Relaxed structures: Sn2GeSi

In Sn2GeSi, one Si atom in 8 was replaced by In or Sb. All runs used one cell of 32 atoms, in which the atoms and the lattice relaxed.

Sn2GeSi (P-6m2), relaxed in HSE06:
{"group": "P-6m2", "cell": {"a": 4.278, "c": 14.067}, "sites": [["Ge", "2i", "2/3", "1/3", 0.1658], ["Si", "2h", "1/3", "2/3", 0.4155], ["Sn", "2g", 0, 0, 0.1011], ["Sn", "2i", "2/3", "1/3", 0.3538]]}

In substituting for Si in Sn2GeSi (P-6m2), 1 in 8, relaxed in r2SCAN:
{"group": "P3m1", "cell": {"a": 8.591, "c": 14.211}, "sites": [["Ge", "1c", "2/3", "1/3", 0.1668], ["Ge", "1c", "2/3", "1/3", 0.8327], ["Ge", "3d", 0.1679, 0.3358, 0.8355], ["Ge", "3d", 0.1686, 0.3371, 0.1638], ["In", "1a", 0, 0, 0.4199], ["Si", "1a", 0, 0, 0.5984], ["Si", "3d", 0.0011, 0.5005, 0.5832], ["Si", "3d", 0.0022, 0.5011, 0.4154], ["Sn", "1b", "1/3", "2/3", 0.0968], ["Sn", "1b", "1/3", "2/3", 0.8996], ["Sn", "1c", "2/3", "1/3", 0.3538], ["Sn", "1c", "2/3", "1/3", 0.6452], ["Sn", "3d", 0.1679, 0.3358, 0.6497], ["Sn", "3d", 0.1723, 0.3445, 0.3486], ["Sn", "3d", 0.3338, 0.1669, 0.8986], ["Sn", "3d", 0.3338, 0.1669, 0.1008]]}

In substituting for Si in Sn2GeSi (P-6m2), 1 in 8, relaxed in PBEsol:
{"group": "P3m1", "cell": {"a": 8.567, "c": 14.171}, "sites": [["Ge", "1c", "2/3", "1/3", 0.1668], ["Ge", "1c", "2/3", "1/3", 0.8326], ["Ge", "3d", 0.1679, 0.3357, 0.8355], ["Ge", "3d", 0.1685, 0.3369, 0.1637], ["In", "1a", 0, 0, 0.4201], ["Si", "1a", 0, 0, 0.5986], ["Si", "3d", 0.001, 0.5005, 0.5833], ["Si", "3d", 0.0021, 0.501, 0.4154], ["Sn", "1b", "1/3", "2/3", 0.0968], ["Sn", "1b", "1/3", "2/3", 0.8997], ["Sn", "1c", "2/3", "1/3", 0.354], ["Sn", "1c", "2/3", "1/3", 0.645], ["Sn", "3d", 0.1681, 0.3362, 0.6495], ["Sn", "3d", 0.1722, 0.3445, 0.3487], ["Sn", "3d", 0.3338, 0.1669, 0.8986], ["Sn", "3d", 0.3339, 0.167, 0.1006]]}

In substituting for Si in Sn2GeSi (P-6m2), 1 in 8, relaxed in HSE06:
{"group": "P3m1", "cell": {"a": 8.587, "c": 14.196}, "sites": [["Ge", "1c", "2/3", "1/3", 0.1667], ["Ge", "1c", "2/3", "1/3", 0.8327], ["Ge", "3d", 0.1679, 0.3357, 0.8356], ["Ge", "3d", 0.1685, 0.3371, 0.1636], ["In", "1a", 0, 0, 0.42], ["Si", "1a", 0, 0, 0.5985], ["Si", "3d", 0.0011, 0.5005, 0.5835], ["Si", "3d", 0.0019, 0.5009, 0.4156], ["Sn", "1b", "1/3", "2/3", 0.0966], ["Sn", "1b", "1/3", "2/3", 0.8996], ["Sn", "1c", "2/3", "1/3", 0.3539], ["Sn", "1c", "2/3", "1/3", 0.645], ["Sn", "3d", 0.1679, 0.3358, 0.6495], ["Sn", "3d", 0.1726, 0.3453, 0.3486], ["Sn", "3d", 0.3338, 0.1669, 0.8987], ["Sn", "3d", 0.3339, 0.167, 0.1006]]}

Sb substituting for Si in Sn2GeSi (P-6m2), 1 in 8, relaxed in r2SCAN:
{"group": "P3m1", "cell": {"a": 8.642, "c": 14.126}, "sites": [["Ge", "1c", "2/3", "1/3", 0.166], ["Ge", "1c", "2/3", "1/3", 0.8339], ["Ge", "3d", 0.1666, 0.3333, 0.8358], ["Ge", "3d", 0.1675, 0.335, 0.1621], ["Sb", "1a", 0, 0, 0.4136], ["Si", "1a", 0, 0, 0.5973], ["Si", "3d", 0.0003, 0.5001, 0.586], ["Si", "3d", 0.5015, 0.003, 0.4181], ["Sn", "1b", "1/3", "2/3", 0.0976], ["Sn", "1b", "1/3", "2/3", 0.8969], ["Sn", "1c", "2/3", "1/3", 0.3539], ["Sn", "1c", "2/3", "1/3", 0.6456], ["Sn", "3d", 0.1685, 0.337, 0.6482], ["Sn", "3d", 0.1797, 0.3594, 0.349], ["Sn", "3d", 0.3341, 0.167, 0.8982], ["Sn", "3d", 0.3348, 0.1674, 0.1011]]}

Sb substituting for Si in Sn2GeSi (P-6m2), 1 in 8, relaxed in PBEsol:
{"group": "P3m1", "cell": {"a": 8.617, "c": 14.074}, "sites": [["Ge", "1c", "2/3", "1/3", 0.1659], ["Ge", "1c", "2/3", "1/3", 0.834], ["Ge", "3d", 0.1665, 0.3331, 0.8358], ["Ge", "3d", 0.1675, 0.3349, 0.1618], ["Sb", "1a", 0, 0, 0.413], ["Si", "1a", 0, 0, 0.5973], ["Si", "3d", 0.0002, 0.5001, 0.5865], ["Si", "3d", 0.5017, 0.0034, 0.4183], ["Sn", "1b", "1/3", "2/3", 0.0974], ["Sn", "1b", "1/3", "2/3", 0.8968], ["Sn", "1c", "2/3", "1/3", 0.354], ["Sn", "1c", "2/3", "1/3", 0.6456], ["Sn", "3d", 0.1684, 0.3368, 0.648], ["Sn", "3d", 0.18, 0.36, 0.349], ["Sn", "3d", 0.3341, 0.1671, 0.8983], ["Sn", "3d", 0.3349, 0.1675, 0.101]]}

Sb substituting for Si in Sn2GeSi (P-6m2), 1 in 8, relaxed in HSE06:
{"group": "P3m1", "cell": {"a": 8.636, "c": 14.102}, "sites": [["Ge", "1c", "2/3", "1/3", 0.166], ["Ge", "1c", "2/3", "1/3", 0.8339], ["Ge", "3d", 0.1666, 0.3332, 0.8358], ["Ge", "3d", 0.1675, 0.3349, 0.1621], ["Sb", "1a", 0, 0, 0.4134], ["Si", "1a", 0, 0, 0.597], ["Si", "3d", 0.0004, 0.5002, 0.5861], ["Si", "3d", 0.5014, 0.0029, 0.418], ["Sn", "1b", "1/3", "2/3", 0.0977], ["Sn", "1b", "1/3", "2/3", 0.8971], ["Sn", "1c", "2/3", "1/3", 0.3543], ["Sn", "1c", "2/3", "1/3", 0.6453], ["Sn", "3d", 0.1684, 0.3368, 0.6478], ["Sn", "3d", 0.1796, 0.3592, 0.3494], ["Sn", "3d", 0.334, 0.167, 0.8984], ["Sn", "3d", 0.3348, 0.1674, 0.101]]}
